Relaxed structures: NaLiCl2

Biaxial strain was applied to NaLiCl2 in the (001) plane. Positive strain is tensile. The atoms and the rest of the lattice relaxed, so that the only stress is the imposed one.

NaLiCl2 (P4/mmm), relaxed in PBE (VASP):
{"group": "P4/mmm", "cell": {"a": 3.863, "c": 5.457}, "sites": [["Cl", "1b", 0, 0, 0.5], ["Cl", "1c", 0.5, 0.5, 0], ["Li", "1a", 0, 0, 0], ["Na", "1d", 0.5, 0.5, 0.5]]}

NaLiCl2 (P4/mmm), -1.5% biaxial strain in the (001) plane, relaxed in PBE (VASP):
{"group": "P4/mmm", "cell": {"a": 3.805, "c": 5.509}, "sites": [["Cl", "1b", 0, 0, 0.5], ["Cl", "1c", 0.5, 0.5, 0], ["Li", "1a", 0, 0, 0], ["Na", "1d", 0.5, 0.5, 0.5]]}

NaLiCl2 (P4/mmm), -3% biaxial strain in the (001) plane, relaxed in PBE (VASP):
{"group": "P4/mmm", "cell": {"a": 3.747, "c": 5.563}, "sites": [["Cl", "1b", 0, 0, 0.5], ["Cl", "1c", 0.5, 0.5, 0], ["Li", "1a", 0, 0, 0], ["Na", "1d", 0.5, 0.5, 0.5]]}

NaLiCl2 (P4/mmm), -4.5% biaxial strain in the (001) plane, relaxed in PBE (VASP):
{"group": "P4/mmm", "cell": {"a": 3.689, "c": 5.623}, "sites": [["Cl", "1b", 0, 0, 0.5], ["Cl", "1c", 0.5, 0.5, 0], ["Li", "1a", 0, 0, 0], ["Na", "1d", 0.5, 0.5, 0.5]]}

NaLiCl2 (P4/mmm), -4.5% biaxial strain in the (001) plane, other dimensions held, relaxed in PBE (VASP):
{"group": "P4/mmm", "cell": {"a": 3.689, "c": 5.457}, "sites": [["Cl", "1b", 0, 0, 0.5], ["Cl", "1c", 0.5, 0.5, 0], ["Li", "1a", 0, 0, 0], ["Na", "1d", 0.5, 0.5, 0.5]]}
